Crystal record: WCo2Pt (P4/mmm)

This crystal was modelled from VCo2Pt (P4/mmm) by replacing V by W.

Structure relaxed by r2SCAN in the program VASP. Also run on that structure: optB86b-vdW+SOC (VASP). Relaxed separately: PBEsol (VASP) and the machine-learned potential SevenNet-0.

Computing times, on virtual CPUs of a shared Intel Xeon server
Method | k-points | One run
r2SCAN (VASP) | 11×11×11 | not given
r2SCAN (GPAW) | 11×11×11 | 1.8 min on 8 CPUs
PBEsol (VASP) | 11×11×11 | not given
optB86b-vdW+SOC (VASP) | 11×11×11 | not given
rSCAN (Quantum ESPRESSO) | 11×11×11 | not given
r2SCAN-L (VASP) | 11×11×11 | not given
RPA@PBEsol (VASP) | n/a | not given
SevenNet-0 | n/a | under 1 s on 1 CPU
PBEsol+DMFT (w2dynamics) | 16×16×16 | not given
One run is the wall time to compute the 4-atom cell from scratch, at fixed geometry with those k-points, plus any analysis of its bands, orbitals and charges, which differs between methods. The RPA's time for a cell covers about twenty starts of its program, on the primitive cell and several k-meshes, which count as one run. DMFT's k-points and times are for primitive cells, which can have fewer atoms, and one run covers its bands and all the iterations of its loop.

The properties listed below are for a state with no moment on Co. The Fermi velocity is from interpolated bands, which at times puts it 10 to 20% too low. The density of states is a broadened average over interpolated bands, and can be 20% or more from the value at the Fermi level itself. A review of the runs doubts the density of states, as the average over energy may be far from the value at the Fermi level itself, and can even change the other way. A review of the runs doubts the bulk modulus, shear modulus and density of states from r2SCAN (VASP) and r2SCAN-L (VASP), as a missing or small moment may come from starting with too little spin, or none.

Tetragonal, P4/mmm (No. 123), with a = 3.792 Å, c = 3.528 Å
W 1a (0, 0, 0)
Co 2e (0, 1/2, 1/2)
Pt 1c (1/2, 1/2, 0)

Formation energy (eV/atom): r2SCAN gives 0.059, PBEsol gives −0.118, SevenNet-0 gives −0.156
Volume per atom (Å³): r2SCAN gives 12.68, PBEsol gives 12.51, SevenNet-0 gives 13.01
Bulk modulus (GPa): r2SCAN gives 304, PBEsol gives 311, SevenNet-0 gives 282
Density of states at E_F (states/eV per atom): r2SCAN gives 0.81, PBEsol gives 0.86, optB86b-vdW+SOC gives 0.93
Shear modulus (GPa): r2SCAN gives 148, PBEsol gives 153, SevenNet-0 gives 85
Debye temperature from elasticity (K): r2SCAN gives 429, PBEsol gives 436, SevenNet-0 gives 330
Highest phonon at Γ (cm⁻¹): PBEsol gives 231, SevenNet-0 gives 206
Mean Fermi velocity (10⁵ m/s): r2SCAN gives 2.3, PBEsol gives 2.2

It has no band gap in r2SCAN, and the states at the Fermi level are mainly Co d and W d. Dynamical mean-field theory (PBEsol+DMFT in w2dynamics; U = 7.3 eV and J = 0.88 eV on Co d) describes the paramagnet at 600 K. Such results depend on U and J. The paramagnet is a Fermi liquid. It has a mass enhancement of 1.3 and no large unscreened d moment.

At 0 K, PBEsol finds no imaginary vibration at the zone centre, though SevenNet-0 finds it unstable, with imaginary vibration in a supercell of 32 atoms (down to 69i cm⁻¹). In r2SCAN it is unstable against its elements. The RPA's numerical error is about 5 meV per atom in a crystal with a clear gap and 15 in one without (40 in a magnetic metal), or at times three times that, so it doesn't resolve smaller differences. Its formation energies count from magnetic elements whose own energies can be 0.1 to 0.2 eV per atom off. In RPA@PBEsol (VASP), at the r2SCAN geometry and so with some strain energy, this crystal's formation energy from the elements is −0.007 eV/atom.